Relaxed structures: Ca5Ge3O11

In Ca5Ge3O11, one O atom in 22 (site 4 of 11) was replaced by P or S. All runs used one cell of 38 atoms, in which the atoms and the lattice relaxed.

Ca5Ge3O11 (P-1), relaxed in HSE06:
{"group": "P-1", "cell": {"a": 6.991, "b": 6.996, "c": 11.052, "alpha": 85.18, "beta": 84.43, "gamma": 77.56}, "sites": [["Ca", "2i", 0.0068, 0.0263, 0.2428], ["Ca", "2i", 0.0779, 0.4534, 0.7562], ["Ca", "2i", 0.2938, 0.7002, 0.0023], ["Ca", "2i", 0.3205, 0.6771, 0.4965], ["Ca", "2i", 0.4609, 0.0896, 0.766], ["Ge", "2i", 0.19, 0.1855, 0.4634], ["Ge", "2i", 0.2063, 0.2119, 0.0159], ["Ge", "2i", 0.4466, 0.4312, 0.2681], ["O", "2i", 0.0112, 0.6922, 0.8959], ["O", "2i", 0.0274, 0.7143, 0.6065], ["O", "2i", 0.1402, 0.1514, 0.8753], ["O", "2i", 0.161, 0.1611, 0.6202], ["O", "2i", 0.2429, 0.5791, 0.2096], ["O", "2i", 0.2838, 0.9688, 0.3898], ["O", "2i", 0.2932, 0.9926, 0.1026], ["O", "2i", 0.358, 0.3471, 0.4235], ["O", "2i", 0.3712, 0.3623, 0.9664], ["O", "2i", 0.4069, 0.7733, 0.7932], ["O", "2i", 0.4145, 0.4244, 0.6704]]}

Ca5Ge3O11 (P-1), relaxed in PBEsol:
{"group": "P-1", "cell": {"a": 6.947, "b": 6.96, "c": 10.99, "alpha": 85.33, "beta": 84.59, "gamma": 77.58}, "sites": [["Ca", "2i", 0.0074, 0.0292, 0.2432], ["Ca", "2i", 0.0769, 0.452, 0.7551], ["Ca", "2i", 0.2901, 0.7022, 0.0033], ["Ca", "2i", 0.3195, 0.675, 0.4949], ["Ca", "2i", 0.4589, 0.0919, 0.7661], ["Ge", "2i", 0.192, 0.1838, 0.464], ["Ge", "2i", 0.2074, 0.2138, 0.0159], ["Ge", "2i", 0.4511, 0.4301, 0.266], ["O", "2i", 0.012, 0.6886, 0.8945], ["O", "2i", 0.0281, 0.7126, 0.6066], ["O", "2i", 0.1357, 0.1513, 0.875], ["O", "2i", 0.1634, 0.1587, 0.6225], ["O", "2i", 0.2429, 0.5814, 0.2095], ["O", "2i", 0.2836, 0.9657, 0.3876], ["O", "2i", 0.2947, 0.9921, 0.1036], ["O", "2i", 0.3637, 0.3455, 0.4243], ["O", "2i", 0.3745, 0.3646, 0.963], ["O", "2i", 0.4011, 0.7774, 0.7959], ["O", "2i", 0.4101, 0.4237, 0.6696]]}

Ca5Ge3O11 (P-1), relaxed in r2SCAN:
{"group": "P-1", "cell": {"a": 6.964, "b": 6.981, "c": 11.018, "alpha": 85.35, "beta": 84.58, "gamma": 77.55}, "sites": [["Ca", "2i", 0.0065, 0.0297, 0.2433], ["Ca", "2i", 0.0765, 0.4516, 0.7551], ["Ca", "2i", 0.2899, 0.7018, 0.0035], ["Ca", "2i", 0.3187, 0.6752, 0.4945], ["Ca", "2i", 0.4586, 0.0926, 0.7666], ["Ge", "2i", 0.1929, 0.184, 0.4637], ["Ge", "2i", 0.2067, 0.2133, 0.0159], ["Ge", "2i", 0.4513, 0.429, 0.2674], ["O", "2i", 0.0103, 0.6883, 0.8949], ["O", "2i", 0.0259, 0.7124, 0.6058], ["O", "2i", 0.1342, 0.1512, 0.8764], ["O", "2i", 0.164, 0.1586, 0.6211], ["O", "2i", 0.2453, 0.5799, 0.2108], ["O", "2i", 0.2837, 0.9673, 0.3881], ["O", "2i", 0.2944, 0.9936, 0.1028], ["O", "2i", 0.3633, 0.3439, 0.4237], ["O", "2i", 0.373, 0.3625, 0.9636], ["O", "2i", 0.4016, 0.7762, 0.7949], ["O", "2i", 0.4105, 0.4255, 0.6697]]}

P substituting for O (site 4 of 11) in Ca5Ge3O11 (P-1), 1 in 22, spin-polarized, relaxed in HSE06:
38
Lattice="7.0006 -0.0549 0.1803 1.4637 6.7488 -0.1221 1.3275 0.4145 11.4753" pbc="T T T"
Ca 3.039 4.607 0.002
Ge 1.652 1.483 0.176
O 5.305 4.351 0.457
O 3.405 6.735 0.92
O 7.47 2.225 1.373
O 7.408 5.666 1.552
O 2.848 3.952 2.28
Ca 5.148 6.227 2.274
O 4.767 1.598 2.364
Ca 7.207 0.368 2.913
Ge 4.147 3.081 3.002
Ca 7.603 3.893 3.064
O 5.336 4.216 3.622
O 3.705 6.815 3.89
O 7.599 2.166 4.65
O 3.531 2.663 4.693
O 7.731 5.87 4.656
Ge 2.132 1.531 4.974
Ca 4.037 5.039 5.442
Ca 5.699 2.074 6.007
Ge 7.693 5.593 6.365
O 6.264 4.51 6.712
O 2.155 4.952 6.876
P 2.689 0.873 6.992
O 6.057 0.325 7.437
O 4.459 2.96 7.853
Ge 5.696 4.08 8.429
Ca 2.211 3.348 8.622
Ca 9.379 6.711 8.98
Ca 4.575 0.901 9.243
O 6.949 3.146 9.172
O 5.091 5.49 9.216
O 2.22 1.501 10.097
O 2.298 4.941 10.271
O 7.728 7.084 10.537
O 4.439 2.687 11.093
Ca 6.768 2.472 11.53
Ge 8.069 5.62 11.461

P substituting for O (site 4 of 11) in Ca5Ge3O11 (P-1), 1 in 22, spin-polarized, relaxed in PBEsol:
38
Lattice="6.9497 -0.055 0.1846 1.4527 6.6974 -0.1328 1.3263 0.3901 11.4108" pbc="T T T"
Ca 2.997 4.587 0.005
Ge 1.646 1.499 0.18
O 5.238 4.305 0.473
O 3.386 6.692 0.923
O 7.409 2.249 1.389
O 7.387 5.615 1.543
O 2.83 3.932 2.249
O 4.764 1.548 2.334
Ca 5.119 6.168 2.26
Ca 7.156 0.388 2.905
Ge 4.141 3.049 2.961
Ca 7.57 3.877 3.072
O 5.33 4.193 3.596
O 3.664 6.731 3.862
O 7.533 2.158 4.64
O 7.64 5.87 4.607
O 3.532 2.648 4.675
Ge 2.12 1.506 4.977
Ca 4.034 4.978 5.398
Ca 5.628 2.013 5.957
Ge 7.632 5.548 6.32
O 6.192 4.45 6.646
O 2.157 4.887 6.816
P 2.75 0.817 6.967
O 6.036 0.325 7.438
O 4.387 2.904 7.789
Ge 5.627 4.039 8.383
Ca 2.172 3.28 8.54
Ca 9.341 6.61 8.911
O 6.883 3.09 9.127
Ca 4.561 0.9 9.208
O 5.013 5.466 9.161
O 2.178 1.482 10.041
O 2.296 4.839 10.185
O 7.685 7.004 10.458
O 4.444 2.659 11.001
Ge 8.018 5.532 11.391
Ca 6.753 2.418 11.453

P substituting for O (site 4 of 11) in Ca5Ge3O11 (P-1), 1 in 22, spin-polarized, relaxed in r2SCAN:
38
Lattice="6.9728 -0.0497 0.1833 1.4628 6.7226 -0.1304 1.3278 0.3981 11.4526" pbc="T T T"
Ca 3.01 4.602 0.007
Ge 1.651 1.5 0.18
O 5.274 4.332 0.468
O 3.404 6.724 0.917
O 7.453 2.261 1.388
O 7.419 5.638 1.534
O 2.867 3.949 2.277
Ca 5.138 6.183 2.266
O 4.779 1.565 2.352
Ca 7.17 0.398 2.909
Ge 4.162 3.056 2.986
Ca 7.607 3.9 3.079
O 5.352 4.187 3.619
O 3.685 6.766 3.875
O 7.665 5.908 4.643
O 7.58 2.173 4.65
O 3.539 2.64 4.68
Ge 2.134 1.511 4.974
Ca 4.043 4.992 5.428
Ca 5.667 2.036 5.976
Ge 7.655 5.579 6.349
O 6.226 4.489 6.684
O 2.147 4.907 6.835
P 2.711 0.839 6.978
O 6.046 0.323 7.458
O 4.415 2.948 7.815
Ge 5.652 4.065 8.407
Ca 2.182 3.306 8.576
Ca 9.364 6.653 8.953
O 6.898 3.114 9.148
Ca 4.567 0.911 9.236
O 5.045 5.48 9.195
O 2.177 1.498 10.096
O 2.29 4.872 10.232
O 7.704 7.036 10.51
O 4.441 2.671 11.052
Ge 8.045 5.57 11.433
Ca 6.775 2.441 11.492

S substituting for O (site 4 of 11) in Ca5Ge3O11 (P-1), 1 in 22, relaxed in HSE06:
38
Lattice="7.018 -0.0047 0.1648 1.5163 6.7768 -0.1122 1.3115 0.445 11.34" pbc="T T T"
Ca 3.081 4.65 0.007
Ge 1.676 1.486 0.168
O 5.365 4.395 0.45
O 3.481 6.771 0.935
O 7.505 2.267 1.354
O 7.478 5.717 1.517
O 4.803 1.622 2.35
O 2.881 3.977 2.271
Ca 5.236 6.266 2.278
Ca 7.229 0.399 2.866
Ge 4.181 3.105 2.987
Ca 7.65 3.941 3.025
O 5.371 4.222 3.634
O 3.794 6.854 3.897
O 7.788 5.924 4.541
O 7.653 2.234 4.659
O 3.55 2.67 4.672
Ge 2.169 1.544 4.944
Ca 4.02 5.098 5.463
Ca 5.695 2.212 5.93
Ge 7.711 5.694 6.254
O 6.26 4.657 6.608
O 2.114 4.949 6.796
S 2.634 0.874 6.916
O 6.043 0.415 7.286
O 4.482 3.119 7.75
Ge 5.728 4.208 8.332
Ca 2.225 3.362 8.493
Ca 9.446 6.773 8.819
O 6.979 3.246 9.039
Ca 4.574 0.994 9.075
O 5.138 5.622 9.12
O 2.223 1.527 9.954
O 2.326 4.966 10.13
O 7.784 7.171 10.373
O 4.44 2.738 10.955
Ge 8.107 5.7 11.294
Ca 6.786 2.531 11.371

S substituting for O (site 4 of 11) in Ca5Ge3O11 (P-1), 1 in 22, relaxed in PBEsol:
38
Lattice="6.9803 -0.0031 0.161 1.5098 6.7275 -0.1157 1.2997 0.4363 11.2836" pbc="T T T"
Ca 3.053 4.635 0.005
Ge 1.677 1.496 0.167
O 5.312 4.349 0.468
O 3.474 6.727 0.944
O 7.451 2.278 1.349
O 7.459 5.682 1.506
O 2.854 3.964 2.243
O 4.797 1.588 2.328
Ca 5.223 6.22 2.269
Ca 7.202 0.409 2.85
Ge 4.171 3.091 2.952
Ca 7.614 3.922 3.013
O 5.364 4.213 3.619
O 3.767 6.786 3.866
O 7.74 5.892 4.483
O 7.592 2.226 4.63
O 3.545 2.671 4.663
Ge 2.154 1.532 4.933
Ca 3.994 5.053 5.426
Ca 5.65 2.196 5.891
Ge 7.664 5.65 6.205
O 6.201 4.603 6.55
O 2.108 4.898 6.766
S 2.643 0.831 6.894
O 6.014 0.424 7.263
O 4.433 3.072 7.706
Ge 5.681 4.171 8.302
Ca 2.204 3.316 8.439
Ca 9.383 6.71 8.758
Ca 4.545 0.994 9.028
O 6.941 3.196 9.008
O 5.088 5.603 9.083
O 2.201 1.496 9.896
O 2.319 4.902 10.062
O 7.731 7.116 10.305
O 4.439 2.736 10.877
Ge 8.054 5.636 11.232
Ca 6.752 2.496 11.313

S substituting for O (site 4 of 11) in Ca5Ge3O11 (P-1), 1 in 22, relaxed in r2SCAN:
38
Lattice="6.9969 -0.0014 0.165 1.515 6.7505 -0.1173 1.3084 0.4349 11.3241" pbc="T T T"
Ca 3.058 4.648 0.009
Ge 1.678 1.498 0.17
O 5.341 4.374 0.463
O 3.487 6.758 0.935
O 7.49 2.29 1.36
O 7.489 5.695 1.498
O 4.807 1.6 2.342
O 2.891 3.981 2.27
Ca 5.237 6.23 2.272
Ca 7.214 0.415 2.863
Ge 4.188 3.091 2.974
Ca 7.646 3.94 3.032
O 5.381 4.201 3.636
O 3.783 6.816 3.878
O 7.745 5.931 4.524
O 7.634 2.234 4.655
O 3.55 2.661 4.664
Ge 2.169 1.531 4.942
Ca 4.008 5.059 5.447
Ca 5.672 2.195 5.91
Ge 7.679 5.673 6.237
O 6.227 4.634 6.588
O 2.1 4.909 6.775
S 2.643 0.845 6.906
O 6.031 0.413 7.295
O 4.448 3.106 7.728
Ge 5.695 4.192 8.321
Ca 2.203 3.325 8.463
Ca 9.42 6.727 8.795
O 6.941 3.212 9.025
Ca 4.562 1.002 9.067
O 5.106 5.61 9.109
O 2.195 1.512 9.954
O 2.316 4.912 10.102
O 7.756 7.129 10.354
O 4.441 2.733 10.926
Ca 6.784 2.506 11.348
Ge 8.084 5.657 11.273
